Relaxed structures: N

Hydrostatic pressure was applied to N. The atoms and the lattice relaxed at each pressure.

N (P42/mnm), relaxed in PBEsol+D3(BJ) (VASP):
{"group": "P4_2/mnm", "cell": {"a": 3.925, "c": 5.331}, "sites": [["N", "4f", 0.1001, 0.1001, 0]]}

N (P42/mnm), at 1 GPa, relaxed in PBEsol+D3(BJ) (VASP):
{"group": "P4_2/mnm", "cell": {"a": 3.693, "c": 4.978}, "sites": [["N", "4f", 0.1064, 0.1064, 0]]}

N (P42/mnm), at 2 GPa, relaxed in PBEsol+D3(BJ) (VASP):
{"group": "P4_2/mnm", "cell": {"a": 3.584, "c": 4.825}, "sites": [["N", "4f", 0.1096, 0.1096, 0]]}

N (P42/mnm), at 3 GPa, relaxed in HSE06+D3 (VASP) (doubtful: two programs disagree under rVV10):
{"group": "P4_2/mnm", "cell": {"a": 3.595, "c": 4.824}, "sites": [["N", "4f", 0.1083, 0.1083, 0]]}

N (P42/mnm), at 3 GPa, relaxed in rVV10 (our DFT code) (doubtful: two programs disagree under rVV10):
{"group": "P4_2/mnm", "cell": {"a": 3.547, "c": 4.73}, "sites": [["N", "4f", 0.1099, 0.1099, 0]]}

N (P42/mnm), at 3 GPa, relaxed in r2SCAN+D3(BJ) (our DFT code) (doubtful: two programs disagree under rVV10):
{"group": "P4_2/mnm", "cell": {"a": 3.575, "c": 4.718}, "sites": [["N", "4f", 0.108, 0.108, 0]]}

N (P42/mnm), at 3 GPa, relaxed in PBEsol+D3(BJ) (VASP):
{"group": "P4_2/mnm", "cell": {"a": 3.506, "c": 4.731}, "sites": [["N", "4f", 0.112, 0.112, 0]]}
